Relaxed structures: TiSiC2

In TiSiC2, every Ti atom was replaced by Zr or Hf. Each began in the structure of TiSiC2, and the atoms and the lattice relaxed within its symmetry.

TiSiC2 (P3m1), relaxed in TPSS (VASP):
{"group": "P3m1", "cell": {"a": 3.248, "c": 5.143}, "sites": [["C", "1a", 0, 0, 0.3636], ["C", "1c", "2/3", "1/3", 0.9009], ["Si", "1a", 0, 0, 0.9983], ["Ti", "1c", "2/3", "1/3", 0.4873]]}

TiSiC2 (P3m1), relaxed in WC (SIESTA):
{"group": "P3m1", "cell": {"a": 3.253, "c": 5.1}, "sites": [["C", "1a", 0, 0, 0.3689], ["C", "1c", "2/3", "1/3", 0.8986], ["Si", "1a", 0, 0, 0.9973], ["Ti", "1c", "2/3", "1/3", 0.4852]]}

ZrSiC2 (P3m1), relaxed in TPSS (VASP):
{"group": "P3m1", "cell": {"a": 3.382, "c": 5.414}, "sites": [["C", "1a", 0, 0, 0.3462], ["C", "1c", "2/3", "1/3", 0.9114], ["Si", "1a", 0, 0, 0.0033], ["Zr", "1c", "2/3", "1/3", 0.4891]]}

ZrSiC2 (P3m1), relaxed in WC (SIESTA):
{"group": "P3m1", "cell": {"a": 3.381, "c": 5.401}, "sites": [["C", "1a", 0, 0, 0.3485], ["C", "1c", "2/3", "1/3", 0.9091], ["Si", "1a", 0, 0, 0.0021], ["Zr", "1c", "2/3", "1/3", 0.4903]]}

HfSiC2 (P3m1), relaxed in TPSS (VASP):
{"group": "P3m1", "cell": {"a": 3.372, "c": 5.353}, "sites": [["C", "1a", 0, 0, 0.3496], ["C", "1c", "2/3", "1/3", 0.908], ["Hf", "1c", "2/3", "1/3", 0.4887], ["Si", "1a", 0, 0, 0.0036]]}

HfSiC2 (P3m1), relaxed in WC (SIESTA):
{"group": "P3m1", "cell": {"a": 3.369, "c": 5.352}, "sites": [["C", "1a", 0, 0, 0.3519], ["C", "1c", "2/3", "1/3", 0.9055], ["Hf", "1c", "2/3", "1/3", 0.4899], ["Si", "1a", 0, 0, 0.0027]]}

HfSiC2 (P3m1), held on the lattice of TiSiC2, relaxed in r2SCAN (VASP):
{"group": "P3m1", "cell": {"a": 3.237, "c": 5.143}, "sites": [["C", "1a", 0, 0, 0.3481], ["C", "1c", "2/3", "1/3", 0.9105], ["Hf", "1c", "2/3", "1/3", 0.4918], ["Si", "1a", 0, 0, 0.9995]]}

HfSiC2 (P3m1), held on the lattice of TiSiC2, relaxed in TPSS (VASP):
{"group": "P3m1", "cell": {"a": 3.248, "c": 5.143}, "sites": [["C", "1a", 0, 0, 0.3475], ["C", "1c", "2/3", "1/3", 0.9128], ["Hf", "1c", "2/3", "1/3", 0.4918], ["Si", "1a", 0, 0, 0.998]]}

HfSiC2 (P3m1), held on the lattice of TiSiC2, relaxed in WC (SIESTA):
{"group": "P3m1", "cell": {"a": 3.253, "c": 5.1}, "sites": [["C", "1a", 0, 0, 0.3509], ["C", "1c", "2/3", "1/3", 0.9119], ["Hf", "1c", "2/3", "1/3", 0.4909], ["Si", "1a", 0, 0, 0.9964]]}
